Relaxed structures: LuSi2NbO8

In LuSi2NbO8, one Si atom in 6 (site 2 of 2) was replaced by B or Ga. All runs used one cell of 36 atoms, in which the atoms and the lattice relaxed.

B substituting for Si (site 2 of 2) in LuSi2NbO8 (I-4m2), 1 in 6, spin-polarized, relaxed in PBEsol (VASP):
{"group": "I-4m2", "cell": {"a": 6.574, "c": 17.599}, "sites": [["B", "2b", 0, 0, 0.5], ["Lu", "2a", 0, 0, 0], ["Lu", "4e", 0, 0, 0.3381], ["Nb", "2c", 0, 0.5, 0.25], ["Nb", "4f", 0, 0.5, 0.5811], ["O", "8i", 0, 0.1823, 0.5519], ["O", "8i", 0, 0.1939, 0.8914], ["O", "8i", 0, 0.1946, 0.2249], ["O", "8i", 0, 0.3218, 0.0195], ["O", "8i", 0, 0.3221, 0.6851], ["O", "8i", 0, 0.3224, 0.3533], ["Si", "2d", 0, 0.5, 0.75], ["Si", "4e", 0, 0, 0.1674], ["Si", "4f", 0, 0.5, 0.0832]]}

Ga substituting for Si (site 2 of 2) in LuSi2NbO8 (I-4m2), 1 in 6, spin-polarized, relaxed in PBEsol (VASP):
{"group": "I-4m2", "cell": {"a": 6.596, "c": 18.095}, "sites": [["Ga", "2b", 0, 0, 0.5], ["Lu", "2a", 0, 0, 0], ["Lu", "4e", 0, 0, 0.3335], ["Nb", "2c", 0, 0.5, 0.25], ["Nb", "4f", 0, 0.5, 0.5869], ["O", "8i", 0, 0.1927, 0.8898], ["O", "8i", 0, 0.1945, 0.2247], ["O", "8i", 0, 0.2108, 0.5639], ["O", "8i", 0, 0.3204, 0.6893], ["O", "8i", 0, 0.3206, 0.0215], ["O", "8i", 0, 0.323, 0.353], ["Si", "2d", 0, 0.5, 0.75], ["Si", "4e", 0, 0, 0.1674], ["Si", "4f", 0, 0.5, 0.0833]]}
